Relaxed structures: TiTaMo4

In TiTaMo4, every Ti atom was replaced by Co, Ni or Zr. Each began in the structure of TiTaMo4, and the atoms and the lattice relaxed within its symmetry.

TiTaMo4 (Cmmm), relaxed in PBEsol (VASP):
{"group": "Cmmm", "cell": {"a": 4.442, "b": 9.536, "c": 4.438}, "sites": [["Mo", "4i", 0, 0.3277, 0], ["Mo", "4j", 0, 0.1707, 0.5], ["Ta", "2c", 0, 0.5, 0.5], ["Ti", "2a", 0, 0, 0]]}

CoTaMo4 (Cmmm), spin-polarized, relaxed in PBEsol (VASP):
{"group": "Cmmm", "cell": {"a": 4.423, "b": 9.288, "c": 4.382}, "sites": [["Co", "2a", 0, 0, 0], ["Mo", "4i", 0, 0.3298, 0], ["Mo", "4j", 0, 0.1687, 0.5], ["Ta", "2c", 0, 0.5, 0.5]]}

NiTaMo4 (Cmmm), relaxed in PBEsol (VASP):
{"group": "Cmmm", "cell": {"a": 4.451, "b": 9.25, "c": 4.383}, "sites": [["Mo", "4i", 0, 0.3278, 0], ["Mo", "4j", 0, 0.1694, 0.5], ["Ni", "2a", 0, 0, 0], ["Ta", "2c", 0, 0.5, 0.5]]}

ZrTaMo4 (Cmmm), relaxed in PBEsol (VASP):
{"group": "Cmmm", "cell": {"a": 4.506, "b": 9.749, "c": 4.508}, "sites": [["Mo", "4i", 0, 0.3256, 0], ["Mo", "4j", 0, 0.1742, 0.5], ["Ta", "2c", 0, 0.5, 0.5], ["Zr", "2a", 0, 0, 0]]}

CoTaMo4 (Cmmm), held on the lattice of TiTaMo4, spin-polarized, relaxed in r2SCAN (VASP):
{"group": "Cmmm", "cell": {"a": 4.473, "b": 9.639, "c": 4.469}, "sites": [["Co", "2a", 0, 0, 0], ["Mo", "4i", 0, 0.3294, 0], ["Mo", "4j", 0, 0.1698, 0.5], ["Ta", "2c", 0, 0.5, 0.5]]}

CoTaMo4 (Cmmm), held on the lattice of TiTaMo4, spin-polarized, relaxed in PBEsol (VASP):
{"group": "Cmmm", "cell": {"a": 4.442, "b": 9.537, "c": 4.438}, "sites": [["Co", "2a", 0, 0, 0], ["Mo", "4i", 0, 0.3296, 0], ["Mo", "4j", 0, 0.17, 0.5], ["Ta", "2c", 0, 0.5, 0.5]]}
